Orthorhombic SnPb3SSe2Te from first principles

SnPb3SSe2Te was derived from Pb4SSe2Te (Pmmm; itself made from Pb2SSe by substitution) by replacing 25% of the Pb by Sn in an ordered pattern.

Method
Structure relaxed by PBEsol in the program VASP. Relaxed separately: the machine-learned potential PET-OMat-S and LAK (VASP).

Computing times, on virtual CPUs of a shared server
Method | k-points | One run
PBEsol (VASP) | 6×4×3 | not given
LAK (VASP) | 6×4×3 | not given
HSE06 (PySCF) | 3×2×2 | 14 min on 1 CPU
PET-OMat-S | n/a | under 1 s on 1 CPU
One run is the wall time to compute the 8-atom cell from scratch, at fixed geometry with those k-points, plus any analysis of its bands, orbitals and charges, which differs between methods.

Spin-orbit coupling is left out of the properties listed below, though the crystal holds Pb and Te. The formation energy's elemental references include the S8 molecule.

Properties
Property | PBEsol | PET-OMat-S | LAK
Band gap (eV) | 0.00 | n/a | 0.19
Formation energy (eV/atom) | −0.462 | −0.477 | −0.559
Volume per atom (Å³) | 28.34 | 30.03 | 31.49
Bulk modulus (GPa) | n/a | 46 | n/a

It has no band gap in PBEsol.

Stability
The polar vibrations of monochalcogenides of Ge, Sn or Pb are sensitive to the pseudopotential, the basis and, with a narrow gap or none, the k-mesh. Under one functional, two programs can differ on them by tens of cm⁻¹, and even on whether the cell is stable, so a difference between methods needn't come from the functional. At 0 K, PBEsol finds it unstable, with imaginary vibration at the zone centre (down to 43i cm⁻¹).

Structure
data_SnPb3SSe2Te
_symmetry_space_group_name_H-M 'Pmmm'
_symmetry_Int_Tables_number 47
_cell_length_a 4.298
_cell_length_b 6.122
_cell_length_c 8.615
_cell_angle_alpha 90
_cell_angle_beta 90
_cell_angle_gamma 90
loop_
_atom_site_label
_atom_site_fract_x
_atom_site_fract_y
_atom_site_fract_z
S1 0 0.5 0.5
Se1 0.5 0 0.2444
Te1 0 0.5 0
Sn1 0 0 0
Pb1 0.5 0.5 0.2699
Pb2 0 0 0.5

Sn has 4 Se at 3.01 and 2 Te at 3.06 Å.